Triclinic Bi3As5O12 from first principles

Bi3As5O12 was derived from As2O3 (P21/c) by replacing 37.5% of the As by Sb in an ordered pattern, then replacing Sb by Bi. Relaxed with PBE+D3(BJ) (GPAW) in place of PBE+D3(BJ) (VASP), this cell has proportions that differ by 2%, so its geometry is uncertain.

The geometry is from PBE+D3(BJ) (VASP, 520 eV cutoff). Single-point runs followed with the hybrid HSE06@PBE (GPAW). Values from the machine-learned potential SevenNet-0+D3(BJ) follow a separate relaxation.

Computing times, on virtual CPUs of a shared server
Method | k-points | One run
PBE+D3(BJ) (VASP) | 6×2×4 | not given
r2SCAN+D3(BJ) (VASP) | 6×2×4 | not given
HSE06@PBE (GPAW) | 3×1×2 | 2 min on 6 CPUs
SevenNet-0+D3(BJ) | n/a | under 1 s on 1 CPU
One run is the wall time to compute the 20-atom cell from scratch, at fixed geometry with those k-points, plus any analysis of its bands, orbitals and charges, which differs between methods.

The HSE06@PBE k-mesh misses a band edge, which was reached by a step of 0.18 eV along the PBE+D3(BJ) bands. Spin-orbit coupling is left out of the properties listed below, though the crystal holds Bi.

The crystal is triclinic (P1). Its primitive cell in extended XYZ format, in Å:
20
Lattice="4.5565 0.0304 -0.1524 0.0874 13.6521 0.0465 -4.3026 -0.0089 5.4238" pbc="T T T"
O 1.94 5.06 2.238
O 0.509 12.098 0.579
O -1.664 8.422 3.192
O 0.085 1.698 4.983
O 2.002 1.423 1.055
O 0.427 8.06 1.745
O -1.707 12.597 4.582
O -0.299 5.367 3.522
O 0.054 2.98 2.323
O 2.451 10.161 0.241
O 0.265 10.393 3.02
O -2.191 3.94 4.971
Bi -2.044 1.927 4.369
Bi 0.321 12.341 3.752
Bi 2.468 8.179 0.949
As 0.12 8.67 3.448
As 2.291 11.831 0.825
As 0.176 4.759 1.855
As -2.04 5.469 4.087
As 0.25 1.36 1.443

Method | Band gap (eV) | Formation energy (eV/atom) | Volume per atom (Å³) | Bulk modulus (GPa)
PBE+D3(BJ) | 2.65 | −1.220 | 16.42 | n/a
HSE06@PBE | 3.72 | n/a | n/a | n/a
SevenNet-0+D3(BJ) | n/a | −1.261 | 16.27 | 21

In PBE+D3(BJ) the valence edge is mainly O p.

At 0 K, SevenNet-0+D3(BJ) finds no imaginary vibration in a supercell of 80 atoms.